Orthorhombic Co2PtPdCuSi from first principles

This crystal was derived from Co2PtNiSi2 (C222; itself made from Pt2Si by substitution) by replacing Ni by Pd, then making a 1 + 1 superlattice of Si and Cu (001) planes.

Method
PBEsol: plane-wave DFT (VASP), gave the structure
MACE-MPA-0: machine-learned potential, relaxed for itself
r2SCAN: meta-GGA DFT (VASP), at the PBEsol geometry

Computing times, on virtual CPUs of a shared Intel Xeon server
Method | k-points | One run
PBEsol (VASP) | 9×9×6 | not given
r2SCAN (VASP) | 9×9×6 | not given
MACE-MPA-0 | n/a | under 1 s on 1 CPU
PBEsol+DMFT (w2dynamics) | 10×10×8 | 13 min on 16 CPUs
One run is the wall time to compute the 6-atom cell from scratch, at fixed geometry with those k-points, plus any analysis of its bands, orbitals and charges, which differs between methods. DMFT's k-points and times are for primitive cells, which can have fewer atoms, and one run covers its bands and all the iterations of its loop.

The density of states is a broadened average over interpolated bands, and can be 20% or more from the value at the Fermi level itself. The spins were started parallel, and another order may lie lower.

Structure
The crystal is orthorhombic (Pmm2). Its primitive cell in extended XYZ format, in Å:
6
Lattice="3.8955 0 0 0 3.8483 0 0 0 5.561" pbc="T T T"
Cu 0 1.924 4.174
Si 1.948 0 1.387
Co 1.948 1.924 0.026
Co 0 0 2.734
Pd 0 0 0.077
Pt 1.948 1.924 2.724

Properties
Property | Method and value
Formation energy (eV/atom) | PBEsol gives 0.040, MACE-MPA-0 gives 0.021
Spin moment per atom (μB) | PBEsol gives 0.45, r2SCAN gives 0.53
Volume per atom (Å³) | PBEsol gives 13.89, MACE-MPA-0 gives 14.62
Bulk modulus (GPa) | MACE-MPA-0 gives 141
Density of states within 0.4 eV of E_F (states/eV per atom) | PBEsol gives 0.97, r2SCAN gives 0.53

It has no band gap in PBEsol, and the states at the Fermi level are mainly Co d. Dynamical mean-field theory (PBEsol+DMFT in w2dynamics; U = 7.3 eV and J = 0.88 eV on Co d; U = 9.4 eV and J = 0.98 eV on Cu d; U = 5.1 eV and J = 0.7 eV on Pd d) describes the paramagnet at 600 K. Such results depend on U and J. The paramagnet is a metal whose quasiparticles are damped, so its mass enhancement is rough. It has a mass enhancement of 2.8 and unscreened d moments of up to 1.0 μB.

Stability
At 0 K, MACE-MPA-0 finds a vibration that is very soft or unstable. In PBEsol it is unstable against its elements.